Tetragonal LaIr2Al2B from first principles

This crystal was built from LaOs2Al2B (P4/mmm) by replacing Os by Ir.

r2SCAN: meta-GGA DFT (our DFT code), gave the structure
PBEsol: plane-wave DFT (our DFT code), relaxed for itself

Computing times, on virtual CPUs of a shared AMD EPYC server
Method | k-points | One run
r2SCAN (our DFT code) | 9×9×7 | 32 s on 1 CPU
r2SCAN (VASP) | 9×9×7 | not given
PBEsol (our DFT code) | 9×9×7 | 20 s on 1 CPU
SCAN (GPAW) | 9×9×7 | not given
MS-PBEl (VASP) | 9×9×7 | not given
HSE06 (our DFT code) | 7×7×6 | 54 s on 2 CPUs
HISS (our DFT code) | 7×7×6 | 52 s on 2 CPUs
RPA@r2SCAN (VASP) | n/a | not given
One run is the wall time to compute the 6-atom cell from scratch, at fixed geometry with those k-points, plus any analysis of its bands, orbitals and charges, which differs between methods. The RPA's time for a cell covers about twenty starts of its program, on the primitive cell and several k-meshes, which count as one run.

The plasma energy is the unscreened one, from the bands' slopes on the Fermi surface, which was sampled on a fine grid of its own, and not on the k-mesh. It is not the plasmon's energy, which is shifted by transitions between bands. Among metals that have been measured, Drude fits to optical data mostly come within 10% of such values for simple and noble metals. They are up to about 40% lower for transition metals and their compounds, and lower still for strongly correlated ones. The mean over directions is a root mean square. Spin-orbit coupling can matter with Ir: in tests on metals with 5d elements, it lowered the plasma energy by 5% typically and 17% at most. The product ρλ of resistivity and mean free path follows from the Fermi surface alone, which was sampled on a fine grid of its own, and not on the k-mesh. It assumes one mean free path λ for all electrons, and gives neither ρ nor λ by itself. The smaller it is, the less resistivity a thin film's or wire's surfaces add. As a guide to real films it is rough: among metals that have been measured, fits to resistivity against thickness match it for some, and are larger for most, at times tenfold. The mean over directions is a harmonic one. Spin-orbit coupling can matter with Ir: in tests on W and Pt, it raised ρλ by 10 to 25%.

Property | Method and value
Formation energy (eV/atom) | r2SCAN gives −0.735, PBEsol gives −0.656
Volume per atom (Å³) | r2SCAN gives 16.85, PBEsol gives 16.55
Drude plasma energy (mean over directions), in eV | r2SCAN gives 3.57, PBEsol gives 3.56
Resistivity times mean free path, ρλ (mean over directions), in 10⁻¹⁶ Ω m² | r2SCAN gives 17.8, PBEsol gives 17.0

It has no band gap in r2SCAN. It has none in HSE06 or HISS either.

At 0 K, PBEsol finds it unstable, with imaginary vibration at the zone centre (down to 31i cm⁻¹). The RPA's numerical error is about 5 meV per atom in a crystal with a clear gap and 15 in one without, or at times three times that, so it doesn't resolve smaller differences. In RPA@r2SCAN (VASP), at the r2SCAN geometry, this crystal's formation energy from the elements is −0.694 eV/atom.

The crystal is tetragonal (P4/mmm). Its primitive cell in extended XYZ format, in Å:
6
Lattice="4.1616 0 0 0 4.1616 0 0 0 5.8365" pbc="T T T"
B 0 0 2.918
Al 2.081 2.081 1.345
Al 2.081 2.081 4.492
La 0 0 0
Ir 0 2.081 2.918
Ir 2.081 0 2.918